Tetragonal Pd2CoIn from first principles

This crystal was derived from Pd2AuIn (P4/mmm) by replacing Au by Co.

Method
Structure relaxed by r2SCAN in our DFT code. Relaxed separately: the hybrid HSE06 (our DFT code), PBEsol (our DFT code) and the machine-learned potential MACE-MPA-0.

Computing times, on virtual CPUs of a shared AMD EPYC server
Method | k-points | One run
r2SCAN (our DFT code) | 9×9×9 | 43 s on 1 CPU
PBEsol (our DFT code) | 9×9×9 | 34 s on 1 CPU
r2SCAN+SOC (VASP) | 9×9×9 | not given
MS1 (VASP) | 9×9×9 | not given
r2SCAN+rVV10 (our DFT code) | 9×9×9 | 30 s on 1 CPU
HSE06 (our DFT code) | 7×7×7 | 29 s on 4 CPUs
MACE-MPA-0 | n/a | under 1 s on 1 CPU
PBEsol+DMFT (w2dynamics) | 14×14×14 | not given
One run is the wall time to compute the 4-atom cell from scratch, at fixed geometry with those k-points, plus any analysis of its bands, orbitals and charges, which differs between methods. DMFT's k-points and times are for primitive cells, which can have fewer atoms, and one run covers its bands and all the iterations of its loop.

r2SCAN tends to overstate a metal's moments. HSE06 tends to make a metal's bands too wide and its moments too large, so a GGA is often nearer to measurement. The density of states is a broadened average over interpolated bands, and can be 20% or more from the value at the Fermi level itself. Bulk Pd2CoIn was computed with parallel spins. At its relaxed geometry under PBEsol, the lower of two antiparallel starts ends about 30 meV per magnetic atom higher, and no other order was tried.

Properties
Formation energy (eV/atom): r2SCAN gives −0.278, HSE06 gives −0.563, PBEsol gives −0.154, MACE-MPA-0 gives −0.167
Spin moment per atom (μB): r2SCAN gives 0.49, HSE06 gives 0.48, PBEsol gives 0.46
Volume per atom (Å³): r2SCAN gives 15.45, HSE06 gives 15.68, PBEsol gives 14.82, MACE-MPA-0 gives 15.69
Bulk modulus (GPa): r2SCAN gives 149, HSE06 gives 139, PBEsol gives 166, MACE-MPA-0 gives 132
Density of states at E_F (states/eV per atom): r2SCAN gives 0.41, HSE06 gives 0.21, PBEsol gives 1.19
Shear modulus (GPa): r2SCAN gives 58, HSE06 gives 56, PBEsol gives 58, MACE-MPA-0 gives 54

It has no band gap in r2SCAN, and the states at the Fermi level are mainly Co d and Pd d. It has none in HSE06 either. Dynamical mean-field theory (PBEsol+DMFT in w2dynamics; U = 7.3 eV and J = 0.88 eV on Co d; U = 5.1 eV and J = 0.7 eV on Pd d) describes the paramagnet at 600 K. Such results depend on U and J. The paramagnet is a bad metal, in which d electrons of Co scatter too strongly to form quasiparticles, so it has no mass enhancement. It has unscreened d moments of up to 1.9 μB.

Stability
At 0 K, PBEsol finds no imaginary vibration at the zone centre.

Structure
The crystal is tetragonal (P4/mmm). Its primitive cell in fractional coordinates:
a, b, c = 4.069, 4.069, 3.734 Å; α, β, γ = 90°, 90°, 90°
Pd 0 0.5 0.5
Pd 0.5 0 0.5
In 0.5 0.5 0
Co 0 0 0